Relaxed structures: ZnGeO3

In ZnGeO3, one Zn atom in 8 was replaced by Nb or Re. All runs used one cell of 40 atoms, in which the atoms and the lattice relaxed.

ZnGeO3 (R-3), relaxed in PBE0-1/3:
{"group": "R-3", "cell": {"a": 4.94, "c": 13.843}, "sites": [["Ge", "6c", 0, 0, 0.3434], ["O", "18f", 0.0146, 0.6377, 0.9244], ["Zn", "6c", 0, 0, 0.1326]]}

Nb substituting for Zn in ZnGeO3 (R-3), 1 in 8, spin-polarized, relaxed in r2SCAN:
{"group": "R3", "cell": {"a": 9.962, "c": 14.137}, "sites": [["Ge", "3a", 0, 0, 0.3569], ["Ge", "3a", 0, 0, 0.6579], ["Ge", "9b", 0.0012, 0.5004, 0.3394], ["Ge", "9b", 0.0012, 0.5002, 0.6562], ["Nb", "3a", 0, 0, 0.1499], ["O", "9b", 0.0054, 0.1863, 0.0685], ["O", "9b", 0.0067, 0.6899, 0.074], ["O", "9b", 0.0149, 0.1599, 0.7407], ["O", "9b", 0.0178, 0.3467, 0.5887], ["O", "9b", 0.0224, 0.8494, 0.5905], ["O", "9b", 0.1501, 0.6741, 0.5871], ["O", "9b", 0.1566, 0.1474, 0.2646], ["O", "9b", 0.1773, 0.0224, 0.4141], ["Zn", "3a", 0, 0, 0.8694], ["Zn", "9b", 0.167, 0.8284, 0.4639], ["Zn", "9b", 0.1684, 0.8298, 0.2009]]}

Nb substituting for Zn in ZnGeO3 (R-3), 1 in 8, spin-polarized, relaxed in PBEsol:
{"group": "R3", "cell": {"a": 10.017, "c": 14.071}, "sites": [["Ge", "3a", 0, 0, 0.358], ["Ge", "3a", 0, 0, 0.658], ["Ge", "9b", 0.001, 0.5007, 0.34], ["Ge", "9b", 0.0011, 0.5008, 0.6554], ["Nb", "3a", 0, 0, 0.1489], ["O", "9b", 0.0054, 0.1815, 0.0706], ["O", "9b", 0.0079, 0.6895, 0.0742], ["O", "9b", 0.015, 0.1599, 0.742], ["O", "9b", 0.0186, 0.3468, 0.5891], ["O", "9b", 0.0232, 0.8499, 0.5897], ["O", "9b", 0.1507, 0.6747, 0.5862], ["O", "9b", 0.1547, 0.1466, 0.2611], ["O", "9b", 0.1773, 0.4877, 0.081], ["Zn", "3a", 0, 0, 0.8696], ["Zn", "9b", 0.1671, 0.828, 0.4636], ["Zn", "9b", 0.1699, 0.8293, 0.2023]]}

Nb substituting for Zn in ZnGeO3 (R-3), 1 in 8, spin-polarized, relaxed in PBE0-1/3:
{"group": "R3", "cell": {"a": 9.888, "c": 14.137}, "sites": [["Ge", "3a", 0, 0, 0.3558], ["Ge", "3a", 0, 0, 0.6579], ["Ge", "9b", 0.0011, 0.5003, 0.339], ["Ge", "9b", 0.0014, 0.4998, 0.6567], ["Nb", "3a", 0, 0, 0.1513], ["O", "9b", 0.0052, 0.1882, 0.0669], ["O", "9b", 0.0063, 0.6902, 0.0736], ["O", "9b", 0.0152, 0.1598, 0.7397], ["O", "9b", 0.0177, 0.3466, 0.5888], ["O", "9b", 0.022, 0.849, 0.5913], ["O", "9b", 0.1493, 0.6737, 0.5877], ["O", "9b", 0.1575, 0.1472, 0.2668], ["O", "9b", 0.1765, 0.0223, 0.4138], ["Zn", "3a", 0, 0, 0.8704], ["Zn", "9b", 0.1671, 0.8305, 0.2001], ["Zn", "9b", 0.1673, 0.8289, 0.4637]]}

Re substituting for Zn in ZnGeO3 (R-3), 1 in 8, spin-polarized, relaxed in r2SCAN:
{"group": "R3", "cell": {"a": 9.945, "c": 14.008}, "sites": [["Ge", "3a", 0, 0, 0.3555], ["Ge", "3a", 0, 0, 0.657], ["Ge", "9b", 0.0005, 0.5011, 0.341], ["Ge", "9b", 0.0019, 0.5003, 0.6557], ["O", "9b", 0.0059, 0.1829, 0.0701], ["O", "9b", 0.0082, 0.6887, 0.0741], ["O", "9b", 0.0153, 0.16, 0.7417], ["O", "9b", 0.0187, 0.3463, 0.5892], ["O", "9b", 0.0214, 0.848, 0.5904], ["O", "9b", 0.1503, 0.6742, 0.5869], ["O", "9b", 0.1556, 0.1463, 0.2622], ["O", "9b", 0.1767, 0.022, 0.4134], ["Re", "3a", 0, 0, 0.1507], ["Zn", "3a", 0, 0, 0.8689], ["Zn", "9b", 0.1668, 0.8318, 0.1995], ["Zn", "9b", 0.1675, 0.8297, 0.4652]]}

Re substituting for Zn in ZnGeO3 (R-3), 1 in 8, spin-polarized, relaxed in PBEsol:
{"group": "R3", "cell": {"a": 10.014, "c": 13.941}, "sites": [["Ge", "3a", 0, 0, 0.3563], ["Ge", "3a", 0, 0, 0.6575], ["Ge", "9b", 0.0003, 0.501, 0.3417], ["Ge", "9b", 0.0018, 0.5011, 0.6547], ["O", "9b", 0.0063, 0.1795, 0.0728], ["O", "9b", 0.0092, 0.6882, 0.0742], ["O", "9b", 0.0154, 0.16, 0.7431], ["O", "9b", 0.0193, 0.3464, 0.5895], ["O", "9b", 0.0229, 0.8492, 0.5896], ["O", "9b", 0.1512, 0.6754, 0.5862], ["O", "9b", 0.1528, 0.1455, 0.2581], ["O", "9b", 0.1779, 0.4886, 0.08], ["Re", "3a", 0, 0, 0.1502], ["Zn", "3a", 0, 0, 0.8699], ["Zn", "9b", 0.1678, 0.8295, 0.4646], ["Zn", "9b", 0.1696, 0.8301, 0.201]]}

Re substituting for Zn in ZnGeO3 (R-3), 1 in 8, spin-polarized, relaxed in PBE0-1/3:
{"group": "R3", "cell": {"a": 9.861, "c": 14.015}, "sites": [["Ge", "3a", 0, 0, 0.3548], ["Ge", "3a", 0, 0, 0.6567], ["Ge", "9b", 0.0005, 0.5012, 0.3405], ["Ge", "9b", 0.002, 0.4998, 0.6565], ["O", "9b", 0.0055, 0.1842, 0.0685], ["O", "9b", 0.0078, 0.689, 0.0734], ["O", "9b", 0.0157, 0.1601, 0.7406], ["O", "9b", 0.0189, 0.3466, 0.5897], ["O", "9b", 0.0208, 0.8474, 0.591], ["O", "9b", 0.1494, 0.6736, 0.5876], ["O", "9b", 0.1567, 0.1457, 0.2644], ["O", "9b", 0.1765, 0.0222, 0.413], ["Re", "3a", 0, 0, 0.1516], ["Zn", "3a", 0, 0, 0.8687], ["Zn", "9b", 0.0019, 0.5017, 0.8654], ["Zn", "9b", 0.1675, 0.8299, 0.4654]]}
